Relaxed structures: In3Te4

A uniaxial stress strained In3Te4 along [1-100]. Positive strain is tensile. The atoms and the rest of the lattice relaxed, so that the only stress is the imposed one.

In3Te4 (R-3m), -1.5% uniaxial strain along [1-100], relaxed in r2SCAN+D3(BJ) (our DFT code):
{"group": "C2/m", "cell": {"a": 7.284, "b": 4.289, "c": 14.052, "beta": 100.13}, "sites": [["In", "2a", 0, 0, 0], ["In", "4i", 0.0704, 0.5, 0.7231], ["Te", "4i", 0.1301, 0, 0.383], ["Te", "4i", 0.209, 0.5, 0.1272]]}

In3Te4 (R-3m), -1.5% uniaxial strain along [1-100], relaxed in rVV10 (our DFT code):
{"group": "C2/m", "cell": {"a": 7.482, "b": 4.4, "c": 13.958, "beta": 100.54}, "sites": [["In", "2a", 0, 0, 0], ["In", "4i", 0.069, 0.5, 0.7163], ["Te", "4i", 0.133, 0, 0.3932], ["Te", "4i", 0.2106, 0.5, 0.1309]]}

In3Te4 (R-3m), -1.5% uniaxial strain along [1-100], relaxed in BEEF-vdW (VASP):
{"group": "C2/m", "cell": {"a": 7.469, "b": 4.399, "c": 14.433, "beta": 100.01}, "sites": [["In", "2a", 0, 0, 0], ["In", "4i", 0.0701, 0.5, 0.7229], ["Te", "4i", 0.1298, 0, 0.3819], ["Te", "4i", 0.2084, 0.5, 0.1264]]}

In3Te4 (R-3m), -1.5% uniaxial strain along [1-100], relaxed in HSE06+D3(BJ) (our DFT code):
{"group": "C2/m", "cell": {"a": 7.201, "b": 4.241, "c": 13.464, "beta": 100.53}, "sites": [["In", "2a", 0, 0, 0], ["In", "4i", 0.0703, 0.5, 0.7181], ["Te", "4i", 0.1317, 0, 0.3922], ["Te", "4i", 0.2099, 0.5, 0.131]]}

In3Te4 (R-3m), -1.5% uniaxial strain along [1-100], relaxed in LDA (CP2K):
{"group": "C2/m", "cell": {"a": 7.248, "b": 4.263, "c": 13.562, "beta": 100.58}, "sites": [["In", "2a", 0, 0, 0], ["In", "4i", 0.0702, 0.5, 0.7184], ["Te", "4i", 0.1325, 0, 0.3924], ["Te", "4i", 0.2104, 0.5, 0.1306]]}

In3Te4 (R-3m), -0.75% uniaxial strain along [1-100], relaxed in r2SCAN+D3(BJ) (our DFT code):
{"group": "C2/m", "cell": {"a": 7.339, "b": 4.279, "c": 14.015, "beta": 100.11}, "sites": [["In", "2a", 0, 0, 0], ["In", "4i", 0.0723, 0.5, 0.7229], ["Te", "4i", 0.1288, 0, 0.3831], ["Te", "4i", 0.209, 0.5, 0.1272]]}

In3Te4 (R-3m), -0.75% uniaxial strain along [1-100], relaxed in rVV10 (our DFT code):
{"group": "C2/m", "cell": {"a": 7.539, "b": 4.392, "c": 13.904, "beta": 100.5}, "sites": [["In", "2a", 0, 0, 0], ["In", "4i", 0.0705, 0.5, 0.716], ["Te", "4i", 0.1321, 0, 0.3936], ["Te", "4i", 0.2104, 0.5, 0.1311]]}

In3Te4 (R-3m), -0.75% uniaxial strain along [1-100], relaxed in BEEF-vdW (VASP):
{"group": "C2/m", "cell": {"a": 7.526, "b": 4.388, "c": 14.394, "beta": 100.05}, "sites": [["In", "2a", 0, 0, 0], ["In", "4i", 0.0721, 0.5, 0.7226], ["Te", "4i", 0.1285, 0, 0.3822], ["Te", "4i", 0.2086, 0.5, 0.1265]]}

In3Te4 (R-3m), -0.75% uniaxial strain along [1-100], relaxed in HSE06+D3(BJ) (our DFT code):
{"group": "C2/m", "cell": {"a": 7.256, "b": 4.231, "c": 13.428, "beta": 100.47}, "sites": [["In", "2a", 0, 0, 0], ["In", "4i", 0.0714, 0.5, 0.718], ["Te", "4i", 0.1312, 0, 0.3922], ["Te", "4i", 0.21, 0.5, 0.131]]}

In3Te4 (R-3m), -0.75% uniaxial strain along [1-100], relaxed in LDA (CP2K):
{"group": "C2/m", "cell": {"a": 7.303, "b": 4.254, "c": 13.509, "beta": 100.52}, "sites": [["In", "2a", 0, 0, 0], ["In", "4i", 0.0714, 0.5, 0.7181], ["Te", "4i", 0.1317, 0, 0.3927], ["Te", "4i", 0.2104, 0.5, 0.1307]]}

In3Te4 (R-3m), +0.75% uniaxial strain along [1-100], relaxed in r2SCAN+D3(BJ) (our DFT code):
{"group": "C2/m", "cell": {"a": 7.45, "b": 4.26, "c": 13.944, "beta": 100.26}, "sites": [["In", "2a", 0, 0, 0], ["In", "4i", 0.0764, 0.5, 0.7226], ["Te", "4i", 0.1266, 0, 0.3833], ["Te", "4i", 0.2093, 0.5, 0.1273]]}

In3Te4 (R-3m), +0.75% uniaxial strain along [1-100], relaxed in rVV10 (our DFT code):
{"group": "C2/m", "cell": {"a": 7.653, "b": 4.378, "c": 13.798, "beta": 100.59}, "sites": [["In", "2a", 0, 0, 0], ["In", "4i", 0.0733, 0.5, 0.7152], ["Te", "4i", 0.1307, 0, 0.3945], ["Te", "4i", 0.2105, 0.5, 0.1314]]}

In3Te4 (R-3m), +0.75% uniaxial strain along [1-100], relaxed in BEEF-vdW (VASP):
{"group": "C2/m", "cell": {"a": 7.64, "b": 4.369, "c": 14.325, "beta": 100.3}, "sites": [["In", "2a", 0, 0, 0], ["In", "4i", 0.0766, 0.5, 0.7221], ["Te", "4i", 0.1261, 0, 0.3826], ["Te", "4i", 0.2094, 0.5, 0.1266]]}

In3Te4 (R-3m), +0.75% uniaxial strain along [1-100], relaxed in HSE06+D3(BJ) (our DFT code):
{"group": "C2/m", "cell": {"a": 7.366, "b": 4.212, "c": 13.359, "beta": 100.5}, "sites": [["In", "2a", 0, 0, 0], ["In", "4i", 0.0739, 0.5, 0.7176], ["Te", "4i", 0.1303, 0, 0.3923], ["Te", "4i", 0.2106, 0.5, 0.131]]}

In3Te4 (R-3m), +0.75% uniaxial strain along [1-100], relaxed in LDA (CP2K):
{"group": "C2/m", "cell": {"a": 7.414, "b": 4.243, "c": 13.393, "beta": 100.52}, "sites": [["In", "2a", 0, 0, 0], ["In", "4i", 0.0737, 0.5, 0.7175], ["Te", "4i", 0.1306, 0, 0.3935], ["Te", "4i", 0.2104, 0.5, 0.1311]]}

In3Te4 (R-3m), +1.5% uniaxial strain along [1-100], relaxed in r2SCAN+D3(BJ) (our DFT code):
{"group": "C2/m", "cell": {"a": 7.506, "b": 4.251, "c": 13.914, "beta": 100.43}, "sites": [["In", "2a", 0, 0, 0], ["In", "4i", 0.0786, 0.5, 0.7224], ["Te", "4i", 0.1255, 0, 0.3834], ["Te", "4i", 0.2098, 0.5, 0.1273]]}

In3Te4 (R-3m), +1.5% uniaxial strain along [1-100], relaxed in rVV10 (our DFT code):
{"group": "C2/m", "cell": {"a": 7.71, "b": 4.371, "c": 13.75, "beta": 100.69}, "sites": [["In", "2a", 0, 0, 0], ["In", "4i", 0.0749, 0.5, 0.7149], ["Te", "4i", 0.1301, 0, 0.3949], ["Te", "4i", 0.2108, 0.5, 0.1316]]}

In3Te4 (R-3m), +1.5% uniaxial strain along [1-100], relaxed in BEEF-vdW (VASP):
{"group": "C2/m", "cell": {"a": 7.697, "b": 4.359, "c": 14.297, "beta": 100.54}, "sites": [["In", "2a", 0, 0, 0], ["In", "4i", 0.079, 0.5, 0.7218], ["Te", "4i", 0.1252, 0, 0.3828], ["Te", "4i", 0.2101, 0.5, 0.1267]]}

In3Te4 (R-3m), +1.5% uniaxial strain along [1-100], relaxed in HSE06+D3(BJ) (our DFT code):
{"group": "C2/m", "cell": {"a": 7.421, "b": 4.204, "c": 13.323, "beta": 100.54}, "sites": [["In", "2a", 0, 0, 0], ["In", "4i", 0.0751, 0.5, 0.7174], ["Te", "4i", 0.1298, 0, 0.3924], ["Te", "4i", 0.2109, 0.5, 0.131]]}

In3Te4 (R-3m), +1.5% uniaxial strain along [1-100], other dimensions held, relaxed in r2SCAN+D3(BJ) (our DFT code):
{"group": "C2/m", "cell": {"a": 7.506, "b": 4.269, "c": 13.986, "beta": 100.3}, "sites": [["In", "2a", 0, 0, 0], ["In", "4i", 0.0784, 0.5, 0.7233], ["Te", "4i", 0.1249, 0, 0.3816], ["Te", "4i", 0.2091, 0.5, 0.1266]]}

In3Te4 (R-3m), +1.5% uniaxial strain along [1-100], other dimensions held, relaxed in rVV10 (our DFT code):
{"group": "C2/m", "cell": {"a": 7.71, "b": 4.385, "c": 13.856, "beta": 100.69}, "sites": [["In", "2a", 0, 0, 0], ["In", "4i", 0.0747, 0.5, 0.7156], ["Te", "4i", 0.1298, 0, 0.3933], ["Te", "4i", 0.2107, 0.5, 0.1309]]}

In3Te4 (R-3m), +1.5% uniaxial strain along [1-100], other dimensions held, relaxed in BEEF-vdW (VASP):
{"group": "C2/m", "cell": {"a": 7.697, "b": 4.378, "c": 14.372, "beta": 100.28}, "sites": [["In", "2a", 0, 0, 0], ["In", "4i", 0.0786, 0.5, 0.7231], ["Te", "4i", 0.1242, 0, 0.3806], ["Te", "4i", 0.2091, 0.5, 0.1259]]}

In3Te4 (R-3m), +1.5% uniaxial strain along [1-100], other dimensions held, relaxed in HSE06+D3(BJ) (our DFT code):
{"group": "C2/m", "cell": {"a": 7.421, "b": 4.221, "c": 13.406, "beta": 100.63}, "sites": [["In", "2a", 0, 0, 0], ["In", "4i", 0.0749, 0.5, 0.7181], ["Te", "4i", 0.1297, 0, 0.3908], ["Te", "4i", 0.2105, 0.5, 0.1302]]}

In3Te4 (R-3m), +1.5% uniaxial strain along [1-100], other dimensions held, relaxed in LDA (CP2K):
{"group": "C2/m", "cell": {"a": 7.469, "b": 4.248, "c": 13.456, "beta": 100.66}, "sites": [["In", "2a", 0, 0, 0], ["In", "4i", 0.0745, 0.5, 0.7182], ["Te", "4i", 0.1303, 0, 0.3918], ["Te", "4i", 0.2107, 0.5, 0.1304]]}
